Relaxed structures from a DFT study of B on Zr's site in HfZrO4 (Cmmm)

They can include metastable forms and reference structures, such as a clean host or a free molecule. Learned potentials proposed many of the starting structures, and made any amorphous part.

A periodic cell (BHf12O48Zr11, charge -1), relaxed in r2SCAN:
72
Lattice="6.855 -6.8707 0 -6.855 -6.8707 0 0 0 -9.7154" pbc="T T T"
Hf -3.413 -10.281 -9.665
O -1.322 -10.34 -9.707
Hf 0.029 -6.862 -9.701
O -1.324 -3.435 -9.693
O -2.099 -6.621 -9.347
O -0.035 -12.424 -8.096
Zr 0.013 -10.319 -8.096
O -3.431 -9.121 -8.096
O 3.396 -9.063 -8.095
O 0.026 -8.202 -8.097
Zr 3.449 -6.899 -8.096
B -2.494 -6.089 -8.095
O 0.102 -5.52 -8.097
O -3.212 -4.883 -8.096
O 3.422 -4.835 -8.095
Zr 0.067 -3.404 -8.096
O 0 -1.32 -8.095
O -2.097 -6.622 -6.847
O 1.372 -10.363 -6.474
Hf -3.413 -10.278 -6.525
O -1.321 -10.339 -6.484
Hf -6.841 -6.867 -6.474
Hf 0.026 -6.861 -6.493
O 2.06 -6.899 -6.471
O 4.733 -6.911 -6.47
O -1.324 -3.435 -6.498
Hf -3.401 -3.44 -6.439
O 1.355 -3.443 -6.441
O -4.903 -6.838 -6.228
Zr -0.008 -10.334 -4.859
O -3.353 -8.981 -4.883
O 3.435 -9.009 -4.869
O -0.101 -8.194 -4.909
Zr -3.463 -6.878 -4.937
O -0.035 -5.563 -4.86
Zr -0.005 -3.43 -4.856
O -0.1 -12.412 -4.823
Zr 3.416 -6.846 -4.844
O -3.377 -4.762 -4.848
O 3.424 -4.773 -4.817
O -0.074 -1.343 -4.841
Hf -3.414 -10.292 -3.237
O -1.334 -10.284 -3.238
O 1.351 -10.299 -3.237
O -4.76 -6.874 -3.237
O -2.092 -6.87 -3.237
Hf -0.087 -6.893 -3.238
O 2.041 -6.932 -3.238
O 4.748 -6.913 -3.238
Hf -3.415 -3.452 -3.237
O -1.344 -3.455 -3.238
O 1.353 -3.405 -3.238
Hf 0.005 -0.021 -3.236
O -0.101 -12.412 -1.651
O 3.424 -4.774 -1.657
Zr -0.009 -10.334 -1.615
O -3.351 -8.981 -1.591
O 3.435 -9.009 -1.607
O -0.101 -8.194 -1.568
Zr 3.415 -6.846 -1.633
O -0.036 -5.563 -1.617
O -3.376 -4.762 -1.627
Zr -0.004 -3.43 -1.619
O -0.075 -1.344 -1.634
Zr -3.457 -6.879 -1.531
O -4.904 -6.84 -0.249
O 1.372 -10.362 -0.001
Hf -6.843 -6.868 -0.001
O 2.06 -6.897 -0.006
O 4.732 -6.913 -0.006
Hf -3.402 -3.439 -0.036
O 1.355 -3.443 -0.035

A periodic cell (BHf12O48Zr11, charge +1), relaxed in r2SCAN:
72
Lattice="6.855 -6.8707 0 -6.855 -6.8707 0 0 0 -9.7154" pbc="T T T"
O 1.347 -10.309 -9.703
Hf 6.61 -6.871 -9.712
Hf -3.431 -3.586 -9.686
O -3.831 -7.456 -8.592
O 0.023 -12.411 -8.161
O -3.514 -8.848 -8.2
Zr -0.01 -10.274 -8.118
O 3.395 -9.077 -8.1
O -0.03 -8.165 -8.141
Zr 3.303 -6.922 -8.061
O 0.053 -5.525 -8.116
O 3.404 -4.704 -8.093
Zr 0.005 -3.423 -8.117
O 0.025 -1.294 -8.126
O -3.529 -5.038 -8.024
B -3.537 -6.443 -7.491
O -2.293 -6.741 -6.672
O 4.783 -6.862 -6.553
Hf -0.151 -6.834 -6.551
O -1.382 -10.286 -6.525
O 1.315 -10.311 -6.472
O 2.038 -6.884 -6.459
Hf -6.798 -6.82 -6.512
O -4.697 -6.643 -6.495
O -1.377 -3.444 -6.522
O 1.322 -3.396 -6.471
Hf 3.391 -3.41 -6.472
Hf -3.462 -3.477 -6.436
O -0.041 -12.407 -4.863
Zr -0.063 -10.289 -4.879
O -3.4 -8.96 -4.869
O 3.44 -8.999 -4.877
O -0.127 -8.168 -4.936
Zr 3.509 -6.88 -4.897
O -0.075 -5.538 -4.906
O 3.424 -4.732 -4.905
Zr -0.061 -3.41 -4.879
O 0.021 -1.288 -4.904
Zr -3.435 -6.87 -4.836
O -3.383 -4.754 -4.807
O 1.325 -10.268 -3.296
O -4.753 -6.87 -3.278
Hf 0.049 -6.867 -3.299
O 2.109 -6.923 -3.33
O 1.334 -3.397 -3.299
Hf 3.407 -3.431 -3.259
O -1.364 -10.305 -3.218
Hf 3.401 -10.306 -3.214
Hf -6.803 -6.866 -3.24
O -2.057 -6.873 -3.225
O 4.787 -6.898 -3.223
O -1.365 -3.405 -3.215
O 0.081 -8.19 -1.668
Zr 3.353 -6.937 -1.674
O 0.181 -5.522 -1.73
O 3.403 -4.779 -1.665
O 0.075 -12.434 -1.583
Zr 0.033 -10.286 -1.633
O -3.484 -8.981 -1.609
Zr -3.253 -6.906 -1.617
O -3.588 -4.808 -1.626
Zr 0.026 -3.453 -1.641
O 0.085 -1.297 -1.576
O 3.414 -9.038 -1.543
O -1.878 -6.594 -0.333
Hf 0.023 -6.836 -0.05
Hf 3.419 -3.509 -0.06
O -1.354 -10.306 -0.036
O 4.698 -6.874 -0.01
O 2.112 -6.842 -0.018
O -1.358 -3.477 -0.02
O 1.342 -3.443 -0.013

A periodic cell (BHf12O48Zr11, charge +3), relaxed in r2SCAN:
72
Lattice="6.855 -6.8707 0 -6.855 -6.8707 0 0 0 -9.7154" pbc="T T T"
O -1.38 -3.434 -9.706
O -2.188 -7.091 -9.401
O -0.061 -12.422 -8.165
Zr 0.021 -10.313 -8.112
O 3.39 -9.023 -8.111
O -3.288 -8.839 -8.126
O 0.076 -8.208 -8.131
B -2.608 -7.608 -8.126
Zr 3.251 -6.864 -8.106
O 0.023 -5.557 -8.113
O 3.371 -4.731 -8.121
Zr 0.002 -3.437 -8.112
O 0.068 -1.289 -8.15
O -4.215 -6.197 -7.983
O -3.629 -4.847 -7.999
O -2.128 -7.136 -6.85
O -4.758 -6.489 -6.702
O -1.358 -10.322 -6.507
O 1.329 -10.283 -6.46
Hf -0.007 -6.891 -6.51
O 4.733 -6.877 -6.548
Hf 6.753 -6.845 -6.534
O -1.369 -3.389 -6.51
O 1.35 -3.422 -6.502
Hf 3.425 -3.444 -6.481
Hf 3.402 -10.225 -6.417
O 2.064 -6.893 -6.442
Zr -3.403 -6.87 -4.998
O 0.017 -12.438 -4.88
Zr -0.029 -10.308 -4.871
O -3.477 -8.944 -4.904
O -0.048 -8.186 -4.875
Zr 3.5 -6.849 -4.863
O -0.095 -5.554 -4.925
O -3.375 -4.781 -4.889
O 3.439 -4.741 -4.88
Zr -0.019 -3.427 -4.886
O 0.118 -1.288 -4.923
O 3.408 -8.98 -4.815
O -2.062 -6.882 -3.384
Hf -6.76 -6.871 -3.253
O -4.636 -6.863 -3.268
Hf 0.052 -6.862 -3.29
O 2.089 -6.83 -3.277
O -1.365 -3.397 -3.254
Hf 3.396 -3.42 -3.268
O -1.384 -10.307 -3.248
O 1.335 -10.329 -3.249
O 4.817 -6.885 -3.236
Hf -3.447 -3.482 -3.246
O 1.32 -3.485 -3.248
Zr -3.164 -6.893 -1.757
O -0.113 -8.171 -1.657
Zr 3.396 -6.865 -1.681
O 0.073 -12.45 -1.596
Zr -0.028 -10.308 -1.637
O 3.403 -9.013 -1.627
O -3.472 -8.929 -1.62
O -0.2 -5.576 -1.622
O -3.429 -4.845 -1.568
O 3.431 -4.744 -1.641
Zr -0.029 -3.433 -1.629
O 0.069 -1.306 -1.597
O 2.028 -6.869 -0.071
O -1.362 -10.313 -0.013
O 1.334 -10.307 -0.039
Hf 3.395 -10.274 -0.045
Hf -0.028 -6.874 -0.003
O 4.672 -6.891 0
Hf 6.598 -6.873 -0.011
O 1.344 -3.438 -0.024
Hf 3.42 -3.449 -0.044

A periodic cell (BHf12O48Zr11, atomic moments summing to 0.9 μB), relaxed in r2SCAN:
72
Lattice="6.855 -6.8707 0 -6.855 -6.8707 0 0 0 -9.7154" pbc="T T T"
O 1.353 -10.3 -9.69
Hf 6.698 -6.876 -9.685
Hf -3.422 -3.492 -9.689
Hf 3.432 -3.445 -9.688
O -4.156 -6.875 -8.91
O -0.004 -12.409 -8.13
Zr -0.017 -10.281 -8.105
O -3.501 -9.089 -8.134
O 3.429 -9.051 -8.087
O -0.023 -8.179 -8.132
Zr 3.344 -6.903 -8.059
O 0.035 -5.54 -8.137
O 3.436 -4.825 -8.103
Zr 0.021 -3.427 -8.105
O 0.043 -1.309 -8.101
O -3.531 -4.878 -7.984
B -3.663 -6.318 -7.596
O -2.351 -6.724 -6.803
Hf -0.234 -6.837 -6.58
Hf -3.454 -10.269 -6.538
O -1.363 -10.334 -6.505
O 1.32 -10.285 -6.458
O 2.033 -6.898 -6.469
O 4.79 -6.894 -6.51
Hf -6.809 -6.829 -6.488
O -4.712 -6.609 -6.548
O 1.319 -3.468 -6.458
O -1.365 -3.427 -6.511
Hf 3.401 -10.287 -6.411
Zr -0.056 -10.294 -4.871
O -3.397 -8.969 -4.892
O -0.178 -8.169 -4.949
Zr 3.447 -6.848 -4.893
O -0.122 -5.556 -4.919
O 3.435 -4.761 -4.855
Zr -0.046 -3.431 -4.874
O 0.057 -1.307 -4.898
O -0.026 -12.415 -4.849
O 3.435 -8.993 -4.826
Zr -3.411 -6.881 -4.848
O -3.365 -4.756 -4.824
O 1.339 -10.3 -3.291
O -4.749 -6.872 -3.315
Hf 0 -6.882 -3.294
O 2.088 -6.917 -3.303
O 1.337 -3.417 -3.291
Hf 3.415 -3.444 -3.253
O -1.353 -10.3 -3.207
Hf -6.795 -6.881 -3.235
O -2.086 -6.877 -3.204
O 4.808 -6.915 -3.229
Hf -3.44 -3.46 -3.206
O -1.353 -3.414 -3.206
O 0.12 -8.215 -1.687
Zr 3.4 -6.886 -1.677
O 0.154 -5.537 -1.718
O 3.419 -4.789 -1.667
O 0.127 -12.449 -1.575
Zr 0.043 -10.295 -1.626
O -3.509 -8.991 -1.601
O 3.424 -9.031 -1.569
O -3.548 -4.805 -1.583
Zr 0.043 -3.466 -1.63
O 0.143 -1.308 -1.562
Zr -3.32 -6.913 -1.515
O -1.841 -6.791 -0.35
Hf 0.068 -6.864 -0.054
O -1.332 -10.322 -0.04
O 2.141 -6.897 -0.024
O 4.771 -6.905 -0.019
O -1.346 -3.472 -0.012
O 1.34 -3.49 -0.007

A periodic cell (BHf12O48Zr11, charge +2, atomic moments summing to 0.9 μB), relaxed in r2SCAN:
72
Lattice="6.855 -6.8707 0 -6.855 -6.8707 0 0 0 -9.7154" pbc="T T T"
Hf 3.427 -10.303 -9.701
Hf -0.083 -6.879 -9.708
O 4.654 -6.83 -9.708
O -2.265 -7.057 -9.397
O 0.004 -12.433 -8.142
Zr 0.04 -10.314 -8.117
O -3.209 -8.915 -8.111
O 3.392 -8.893 -8.128
O 0.05 -8.201 -8.123
B -2.802 -7.503 -8.089
Zr 3.188 -6.84 -8.109
O -0.011 -5.551 -8.112
O 3.369 -4.714 -8.118
O -3.437 -4.611 -8.114
Zr 0.002 -3.431 -8.116
O -0.012 -1.294 -8.143
O -4.276 -6.828 -7.991
O -2.162 -7.103 -6.806
O -4.763 -6.879 -6.725
O -1.33 -10.352 -6.497
Hf -3.407 -10.319 -6.473
O 1.345 -10.268 -6.477
Hf 3.431 -10.286 -6.541
Hf -0.051 -6.888 -6.508
Hf 6.694 -6.863 -6.518
O 4.699 -6.834 -6.549
O -1.334 -3.357 -6.494
O 1.363 -3.406 -6.504
O 2.024 -6.853 -6.427
Zr -3.352 -6.866 -4.953
O 0.075 -12.439 -4.904
Zr 0.001 -10.3 -4.878
O -3.443 -8.948 -4.889
O -0.059 -8.177 -4.865
Zr 3.476 -6.882 -4.866
O -0.127 -5.551 -4.916
O -3.406 -4.793 -4.93
O 3.442 -4.738 -4.865
Zr -0.002 -3.419 -4.886
O 0.066 -1.286 -4.897
O 3.427 -8.961 -4.827
Hf -3.432 -10.297 -3.257
O -1.354 -10.319 -3.255
O 1.349 -10.318 -3.254
O -4.648 -6.866 -3.257
O -2.055 -6.874 -3.345
Hf 0.053 -6.846 -3.271
O 2.076 -6.81 -3.274
O 1.34 -3.468 -3.254
Hf -3.429 -3.437 -3.265
O -1.344 -3.405 -3.258
Hf -6.765 -6.852 -3.245
O 4.815 -6.846 -3.241
O 3.42 -8.968 -1.682
O -0.131 -8.164 -1.651
Zr -3.183 -6.866 -1.732
Zr 3.394 -6.886 -1.677
O 0.086 -12.44 -1.584
Zr -0.002 -10.3 -1.634
O -3.46 -8.919 -1.611
O -0.197 -5.561 -1.611
O -3.422 -4.821 -1.592
O 3.434 -4.734 -1.64
Zr -0.006 -3.418 -1.63
O 0.071 -1.286 -1.592
O 1.986 -6.843 -0.087
Hf -3.409 -10.313 -0.037
O -1.335 -10.347 -0.021
O 1.343 -10.26 -0.044
Hf 6.576 -6.863 0
O -1.337 -3.368 -0.025
O 1.358 -3.422 -0.016

A periodic cell (BHf12O48Zr11, charge +2, atomic moments summing to 0.9 μB), relaxed in r2SCAN:
72
Lattice="6.855 -6.8707 0 -6.855 -6.8707 0 0 0 -9.7154" pbc="T T T"
Hf 0.014 -13.718 -9.661
O 1.362 -10.317 -9.651
O -1.345 -10.249 -9.713
Hf 0.003 -6.851 -9.688
Hf -3.413 -3.496 -9.706
O -1.333 -3.489 -9.705
O 2.139 -6.869 -9.626
O 1.385 -3.434 -9.644
O -4.709 -6.686 -9.283
O -0.102 -12.39 -8.067
Zr -0.024 -10.285 -8.064
O 3.489 -9.056 -8.074
Zr 3.578 -6.922 -8.113
O 3.479 -4.725 -8.08
Zr -0.007 -3.424 -8.067
O -0.031 -1.31 -8.055
O -3.313 -8.825 -7.964
O -0.005 -8.17 -8.042
B -4.146 -6.264 -8.009
O -0.018 -5.556 -8.032
O -3.513 -4.97 -8.032
O -2.935 -7.577 -7.624
O -4.744 -6.595 -6.709
Hf 0.009 -13.711 -6.452
O 1.353 -10.295 -6.453
Hf 0.27 -6.864 -6.476
O 2.194 -6.865 -6.465
O 1.379 -3.452 -6.465
O -1.35 -3.445 -6.454
O -1.351 -10.321 -6.433
O 4.814 -6.858 -6.429
Hf 3.448 -3.578 -6.372
Hf -3.429 -3.481 -6.438
O -3.421 -8.964 -4.889
O -0.067 -8.166 -4.898
O -0.059 -5.561 -4.89
O 0.094 -1.3 -4.855
O 0.026 -12.421 -4.804
Zr 0.006 -10.298 -4.83
O 3.447 -9.03 -4.846
Zr 3.511 -6.936 -4.785
O -3.362 -4.821 -4.846
O 3.465 -4.784 -4.778
Zr 0.004 -3.428 -4.841
Zr -3.581 -6.886 -4.7
O 2.078 -6.903 -3.274
Hf -3.408 -10.252 -3.211
O -1.333 -10.268 -3.192
O 1.375 -10.303 -3.242
O -4.787 -6.881 -3.197
O -2.152 -6.896 -3.225
Hf -0.068 -6.872 -3.224
O 4.779 -6.936 -3.159
Hf 6.835 -6.872 -3.178
Hf -3.403 -3.478 -3.205
O -1.319 -3.409 -3.195
O 1.37 -3.432 -3.247
O 0.076 -12.418 -1.578
Zr 0.058 -10.276 -1.593
O -3.499 -8.987 -1.566
O 3.415 -9.031 -1.569
O 0.114 -8.185 -1.622
Zr 3.317 -6.931 -1.601
O 0.112 -5.537 -1.635
O -3.472 -4.79 -1.601
O 3.43 -4.767 -1.616
Zr 0.056 -3.444 -1.589
O 0.14 -1.305 -1.541
Zr -3.435 -6.883 -1.377
O -1.94 -6.866 -0.213
Hf 3.45 -3.531 -0.06
O 4.8 -6.878 -0.038

A periodic cell (BHf12O48Zr11, charge +2, atomic moments summing to 0.9 μB), relaxed in r2SCAN:
72
Lattice="6.855 -6.8707 0 -6.855 -6.8707 0 0 0 -9.7154" pbc="T T T"
Hf -3.431 -10.162 -9.697
O 1.345 -3.429 -9.708
O -3.718 -6.253 -8.613
O 0.063 -12.463 -8.155
O -3.489 -4.974 -8.246
O 0.014 -1.338 -8.169
Zr 0.001 -10.325 -8.118
O 3.395 -9.029 -8.097
O 0.052 -8.225 -8.116
Zr 3.288 -6.796 -8.075
O -0.044 -5.584 -8.132
O 3.393 -4.667 -8.106
Zr -0.009 -3.475 -8.118
O -3.497 -8.727 -8.014
B -3.475 -7.391 -7.432
O -2.276 -7.039 -6.66
O -4.668 -7.082 -6.569
O 4.782 -6.87 -6.555
O 1.353 -10.36 -6.495
O -1.368 -10.317 -6.517
Hf -0.117 -6.919 -6.537
O 2.041 -6.854 -6.457
O -1.392 -3.449 -6.525
O 1.321 -3.44 -6.481
Hf 0.04 -0.055 -6.529
Hf -3.455 -10.276 -6.433
Hf 3.406 -10.206 -6.401
O 0.049 -12.463 -4.918
Zr -0.041 -10.34 -4.881
O 3.429 -8.965 -4.863
O -0.051 -8.218 -4.903
Zr 3.516 -6.812 -4.887
O -0.129 -5.578 -4.935
O -3.413 -4.754 -4.887
O 3.438 -4.726 -4.866
Zr -0.044 -3.464 -4.877
O -0.018 -1.335 -4.878
O -3.414 -8.964 -4.827
Zr -3.471 -6.843 -4.846
O 1.337 -10.345 -3.286
O -4.75 -6.85 -3.265
O -2.072 -6.856 -3.254
Hf 0.047 -6.881 -3.302
O 2.097 -6.804 -3.325
O 1.325 -3.476 -3.284
Hf -3.454 -10.261 -3.222
O -1.364 -10.339 -3.232
Hf -6.815 -6.883 -3.249
O 4.788 -6.816 -3.224
Hf -3.447 -3.454 -3.247
O -1.368 -3.44 -3.228
O 3.401 -8.93 -1.69
O 0.104 -8.217 -1.712
Zr -3.247 -6.821 -1.653
Zr 3.338 -6.76 -1.678
O 0.044 -5.562 -1.664
O 0.077 -12.453 -1.577
Zr 0.013 -10.307 -1.642
O -3.568 -8.911 -1.622
O -3.479 -4.741 -1.596
O 3.413 -4.679 -1.556
Zr 0.021 -3.466 -1.635
O 0.063 -1.317 -1.595
O -1.966 -7.077 -0.226
Hf 3.413 -10.139 -0.106
O -1.359 -10.272 -0.017
O 1.355 -10.303 -0.012
Hf -0.015 -6.913 -0.04
O 2.083 -6.884 -0.026
O 4.674 -6.876 -0.013
Hf 6.589 -6.892 -0.014
O -1.377 -3.446 -0.025

A periodic cell (BHf12O48Zr11, charge +1), relaxed in r2SCAN:
72
Lattice="6.855 -6.8707 0 -6.855 -6.8707 0 0 0 -9.7154" pbc="T T T"
Hf -3.395 -10.294 -9.711
Hf 0.015 -6.863 -9.693
Hf -3.414 -3.527 -9.693
O -1.333 -3.507 -9.71
O 1.365 -10.338 -9.642
Hf -6.793 -6.853 -9.646
O 2.146 -6.865 -9.622
O 1.374 -3.422 -9.637
O -4.689 -6.732 -9.267
O -0.121 -12.396 -8.07
Zr -0.029 -10.298 -8.063
O 3.487 -9.069 -8.078
O 0.027 -8.183 -8.063
Zr 3.596 -6.91 -8.12
O 3.475 -4.71 -8.08
Zr -0.013 -3.429 -8.063
O -3.352 -8.842 -7.956
O -0.02 -5.563 -8.044
O -3.485 -5.018 -7.985
O -0.043 -1.317 -8.047
B -4.014 -6.431 -7.941
O -2.87 -7.457 -7.68
O -4.803 -6.609 -6.653
Hf 0.259 -6.879 -6.489
O 2.181 -6.871 -6.474
O 1.352 -3.466 -6.451
Hf 0.012 -13.711 -6.442
O -1.345 -10.318 -6.429
O 1.344 -10.307 -6.448
O 4.796 -6.86 -6.429
Hf -3.436 -3.51 -6.447
Hf 3.435 -3.485 -6.408
O -1.353 -3.447 -6.449
O -3.418 -8.954 -4.861
O 3.443 -9.019 -4.853
O -0.058 -8.173 -4.899
O -0.06 -5.57 -4.896
O -0.009 -12.423 -4.789
Zr -0.005 -10.307 -4.827
Zr 3.493 -6.908 -4.792
O -3.361 -4.812 -4.832
O 3.46 -4.761 -4.8
Zr -0.006 -3.439 -4.835
O 0.067 -1.31 -4.845
Zr -3.617 -6.885 -4.743
O 1.374 -10.302 -3.25
O -2.156 -6.886 -3.256
O 2.078 -6.89 -3.268
Hf -3.409 -10.282 -3.197
O -1.33 -10.276 -3.18
O -4.811 -6.874 -3.225
Hf -0.094 -6.875 -3.231
O 4.767 -6.921 -3.158
Hf 6.819 -6.882 -3.17
Hf -3.404 -3.444 -3.205
O -1.322 -3.413 -3.183
O 1.367 -3.435 -3.249
O 0.093 -12.427 -1.574
Zr 0.074 -10.282 -1.591
O -3.511 -8.968 -1.583
O 0.135 -8.195 -1.633
Zr 3.318 -6.897 -1.592
O 0.144 -5.538 -1.647
O -3.501 -4.78 -1.617
O 3.433 -4.737 -1.57
Zr 0.07 -3.457 -1.586
O 3.412 -9.027 -1.546
O 0.138 -1.313 -1.54
Zr -3.465 -6.871 -1.409
O -1.904 -6.829 -0.344
O -1.327 -10.245 -0.011
O 4.814 -6.883 -0.038

A periodic cell (BHf12O48Zr11, atomic moments summing to 0.9 μB), relaxed in r2SCAN:
72
Lattice="6.855 -6.8707 0 -6.855 -6.8707 0 0 0 -9.7154" pbc="T T T"
O 1.349 -10.326 -9.653
O 2.148 -6.909 -9.675
Hf -3.431 -3.492 -9.701
O -1.347 -3.506 -9.71
O 1.346 -3.483 -9.67
Hf -3.414 -10.288 -9.646
Hf -6.74 -6.859 -9.619
O -4.579 -6.725 -9.184
O -0.116 -12.407 -8.068
Zr -0.049 -10.306 -8.074
O -3.396 -9.117 -8.062
O 3.468 -9.051 -8.09
O -0.008 -8.196 -8.089
Zr 3.565 -6.904 -8.131
O 0.017 -5.565 -8.078
O 3.451 -4.844 -8.083
Zr -0.006 -3.44 -8.075
O -0.01 -1.333 -8.052
O -3.574 -4.868 -7.961
B -3.956 -6.307 -7.815
O -2.637 -6.813 -7.199
O -4.847 -6.606 -6.647
Hf 0.181 -6.886 -6.518
O 2.122 -6.92 -6.47
O -1.367 -3.436 -6.47
Hf 3.414 -3.436 -6.503
Hf -0.008 -13.729 -6.431
O -1.355 -10.356 -6.442
O 1.32 -10.273 -6.445
Hf 3.4 -10.279 -6.423
O 4.781 -6.91 -6.439
O 1.325 -3.491 -6.443
O -3.406 -8.957 -4.89
O -0.12 -8.183 -4.916
O -0.094 -5.582 -4.911
O -3.362 -4.783 -4.855
O -0.033 -12.432 -4.797
Zr -0.032 -10.323 -4.838
O 3.431 -9.001 -4.813
Zr -3.495 -6.876 -4.808
Zr 3.472 -6.857 -4.806
O 3.444 -4.778 -4.8
Zr -0.026 -3.448 -4.846
O 0.05 -1.331 -4.848
O 1.356 -10.317 -3.263
O -4.77 -6.875 -3.3
O 2.078 -6.909 -3.262
O 1.348 -3.441 -3.262
Hf -3.425 -10.303 -3.21
O -1.342 -10.289 -3.183
Hf -6.828 -6.897 -3.177
O -2.128 -6.878 -3.235
Hf -0.068 -6.891 -3.245
O 4.804 -6.935 -3.187
Hf -3.421 -3.465 -3.203
O -1.337 -3.428 -3.185
O 0.122 -5.551 -1.663
O 0.15 -12.448 -1.567
Zr 0.053 -10.303 -1.598
O -3.516 -8.987 -1.578
O 3.416 -9.036 -1.565
O 0.106 -8.215 -1.647
Zr 3.391 -6.87 -1.613
O -3.508 -4.791 -1.601
O 3.427 -4.782 -1.635
Zr 0.057 -3.468 -1.594
O 0.19 -1.318 -1.531
Zr -3.446 -6.896 -1.383
O -1.906 -6.846 -0.295
O -1.328 -10.315 -0.03
Hf 0.026 -6.874 -0.007
O 4.855 -6.908 -0.031

A periodic cell (BHf24O96Zr23, charge -1), relaxed in r2SCAN:
144
Lattice="-13.71 0 0 -6.855 -6.8707 9.7154 -6.855 6.8707 9.7154" pbc="T T T"
Hf -13.688 -0.002 0.011
O -8.94 0.266 0.376
Zr -3.397 0.01 1.619
B -9.342 0.795 1.62
O -8.939 0.265 2.862
O -15.817 0.003 3.241
Hf -13.688 -0.001 3.227
Hf -6.805 0.023 3.224
O -4.772 0.009 3.248
O -11.74 0.032 3.42
Zr -10.308 0.002 4.695
O -10.209 -2.1 4.825
O -6.941 -1.304 4.807
O -6.87 1.328 4.845
Zr -13.716 -3.431 4.853
O -17.125 -2.114 4.857
O -13.777 -1.336 4.868
Zr -17.11 0.007 4.871
O -13.786 1.336 4.876
O -17.125 2.122 4.871
O -10.232 2.115 4.861
Zr -13.7 3.424 4.861
Hf -10.27 -3.423 6.449
O -11.613 0.005 6.404
Hf -17.126 -3.444 6.468
O -15.049 -3.442 6.485
O -12.354 -3.418 6.465
O -8.19 -3.421 6.478
O -5.501 -3.425 6.473
O -15.793 -0.012 6.496
Hf -13.695 -0.003 6.457
O -8.933 0.01 6.466
Hf -6.888 -0.002 6.474
O -4.786 -0.023 6.464
Hf -17.125 3.448 6.506
O -15.045 3.449 6.476
O -12.356 3.447 6.482
Hf -10.271 3.428 6.487
O -8.194 3.43 6.469
O -5.499 3.453 6.489
Zr -10.278 -0.003 8.037
O -13.725 -5.543 8.109
O -6.93 -5.535 8.078
O -17.088 -4.756 8.094
O -10.27 -4.748 8.083
Zr -13.693 -3.422 8.09
Zr -6.845 -3.447 8.094
O -17.129 -2.126 8.103
O -10.275 -2.108 8.086
O -13.691 -1.316 8.092
O -6.854 -1.328 8.093
Zr -17.154 0.027 8.095
O -13.701 1.328 8.086
O -6.858 1.317 8.089
O -17.14 2.1 8.075
O -10.283 2.115 8.096
Zr -13.717 3.433 8.102
Zr -6.861 3.44 8.102
O -17.064 4.771 8.13
O -10.27 4.757 8.098
O -6.922 5.535 8.085
O -13.796 5.566 8.147
O -11.626 -6.862 9.706
O -8.961 -6.868 9.713
Hf -13.659 -6.847 9.73
O -19.188 -3.484 9.723
Hf -17.106 -3.429 9.676
O -15.024 -3.414 9.723
O -12.339 -3.415 9.701
Hf -10.26 -3.426 9.705
O -8.183 -3.417 9.717
O -18.49 -0.03 9.718
O -15.789 -0.028 9.712
Hf -13.699 0.015 9.706
O -11.625 0.005 9.701
O -8.943 -0.001 9.705
Hf -6.868 -0.003 9.715
O -19.225 3.423 9.7
O -15.039 3.396 9.717
O -12.359 3.446 9.709
Hf -10.278 3.437 9.719
O -8.201 3.421 9.726
Hf -17.134 3.468 9.773
O -20.612 -5.545 11.334
O -13.596 -5.504 11.335
O -16.909 -4.874 11.335
O -10.275 -4.746 11.335
Zr -20.545 -3.447 11.335
Zr -13.657 -3.396 11.335
O -17.148 -2.179 11.335
O -10.278 -2.11 11.335
O -20.563 -1.33 11.335
O -13.683 -1.303 11.335
Zr -17.135 -0.024 11.335
Zr -10.29 0.001 11.335
O -20.565 1.318 11.335
O -13.696 1.329 11.335
O -17.142 2.044 11.335
O -10.29 2.115 11.335
Zr -20.542 3.44 11.335
Zr -13.711 3.443 11.335
O -17.124 4.638 11.335
O -10.287 4.762 11.335
O -20.591 5.541 11.335
O -13.675 5.559 11.335
O -19.188 -3.484 12.947
O -15.025 -3.413 12.947
O -21.911 3.421 12.944
Hf -17.134 3.468 12.897
O -21.894 -3.417 12.952
Hf -17.106 -3.429 12.994
O -12.339 -3.415 12.97
Hf -10.26 -3.426 12.965
O -22.653 -0.001 12.965
Hf -20.578 -0.003 12.954
O -18.49 -0.03 12.951
O -15.789 -0.028 12.958
Hf -13.699 0.015 12.963
O -11.625 0.005 12.968
O -19.224 3.422 12.97
O -15.039 3.396 12.952
O -12.359 3.446 12.961
Hf -10.278 3.437 12.952
Zr -13.693 -3.421 14.58
O -23.985 -2.108 14.583
O -17.13 -2.125 14.567
O -20.564 -1.328 14.576
O -13.691 -1.316 14.577
Zr -23.988 -0.003 14.633
Zr -17.154 0.028 14.574
O -20.568 1.317 14.581
O -13.701 1.328 14.583
O -17.14 2.1 14.595
O -10.282 2.115 14.573
Zr -13.717 3.432 14.569
O -22.642 0.009 16.204
Hf -20.597 -0.002 16.196
O -18.496 -0.023 16.205
O -15.792 -0.012 16.173
Hf -13.694 -0.003 16.212
O -11.612 0.006 16.265
Zr -17.109 0.007 17.798
Zr -24.017 0.001 17.976
O -25.45 0.031 19.249
